Trigonal Ni5CuSe6 from first principles

This crystal was built from Mn5CuSe6 (R-3; itself made from MnSe by substitution) by replacing Mn by Ni.

The geometry is from PBE (VASP, 500 eV cutoff) under symmetry constraints. Values from the machine-learned potential MACE-MPA-0 follow a separate relaxation.

Computing times, on virtual CPUs of a shared server
Method | k-points | One run
PBE (VASP) | 6×6×6 | not given
rSCAN (GPAW) | 6×6×6 | 8.6 min on 8 CPUs
MACE-MPA-0 | n/a | under 1 s on 1 CPU
One run is the wall time to compute the 12-atom cell from scratch, at fixed geometry with those k-points, plus any analysis of its bands, orbitals and charges, which differs between methods.

The density of states is a broadened average over interpolated bands, and can be 20% or more from the value at the Fermi level itself. The properties listed below are for a state with no moment on Ni.

The crystal is trigonal (R-3). Its primitive cell in POSCAR format:
Ni5CuSe6
1.0
3.2365 1.8686 5.2212
-3.2365 1.8686 5.2212
0 -3.7371 5.2212
Ni Cu Se
5 1 6
Direct
0.6676 0.6676 0.6676
0.8371 0.8371 0.8371
0.1629 0.1629 0.1629
0.3324 0.3324 0.3324
0.5 0.5 0.5
0 0 0
0.083 0.4299 0.7434
0.2566 0.917 0.5701
0.4299 0.7434 0.083
0.5701 0.2566 0.917
0.7434 0.083 0.4299
0.917 0.5701 0.2566

At 0 K, MACE-MPA-0 finds no imaginary vibration at the zone centre.

Formation energy (eV/atom): PBE gives −0.218, MACE-MPA-0 gives −0.216
Volume per atom (Å³): PBE gives 15.79, MACE-MPA-0 gives 15.88
Bulk modulus (GPa): MACE-MPA-0 gives 105
Density of states within 0.4 eV of E_F (states/eV per atom): PBE gives 0.69

It has no band gap in PBE, and the states at the Fermi level are mainly Ni d and Se p. Local-orbital LDA in the program CP2K disagrees on the volume per atom, giving 14.61 Å³.